Relaxed structures: SnPbSi2O8

In SnPbSi2O8 at 5 GPa, every Sn atom was replaced by Zr, Hf or W. Each began in the structure of SnPbSi2O8, and the atoms and the lattice relaxed at 5 GPa within its symmetry.

ZrPbSi2O8 (Imm2), at 5 GPa, relaxed in PBEsol (VASP):
{"group": "Imm2", "cell": {"a": 6.382, "b": 6.385, "c": 6.075}, "sites": [["O", "4c", 0.1797, 0, 0.2188], ["O", "4c", 0.1909, 0, 0.786], ["O", "4d", 0, 0.3061, 0.0354], ["O", "4d", 0, 0.309, 0.4532], ["Pb", "2b", 0, 0.5, 0.7462], ["Si", "2a", 0, 0, 0.0054], ["Si", "2b", 0, 0.5, 0.2525], ["Zr", "2a", 0, 0, 0.5089]]}

HfPbSi2O8 (Imm2), at 5 GPa, relaxed in PBEsol (VASP):
{"group": "Imm2", "cell": {"a": 6.368, "b": 6.394, "c": 6.034}, "sites": [["Hf", "2a", 0, 0, 0.4924], ["O", "4c", 0.1917, 0.5, 0.0455], ["O", "4c", 0.1949, 0.5, 0.4646], ["O", "4d", 0, 0.1797, 0.7791], ["O", "4d", 0, 0.1908, 0.2172], ["Pb", "2b", 0, 0.5, 0.7533], ["Si", "2a", 0, 0, 0.9945], ["Si", "2b", 0, 0.5, 0.2471]]}

WPbSi2O8 (Imm2), at 5 GPa, relaxed in PBEsol (VASP):
{"group": "Imm2", "cell": {"a": 6.197, "b": 6.433, "c": 6.104}, "sites": [["O", "4c", 0.1993, 0.5, 0.0501], ["O", "4c", 0.2016, 0.5, 0.4568], ["O", "4d", 0, 0.1759, 0.77], ["O", "4d", 0, 0.1863, 0.2268], ["Pb", "2b", 0, 0.5, 0.7458], ["Si", "2a", 0, 0, 0.9913], ["Si", "2b", 0, 0.5, 0.2541], ["W", "2a", 0, 0, 0.5014]]}
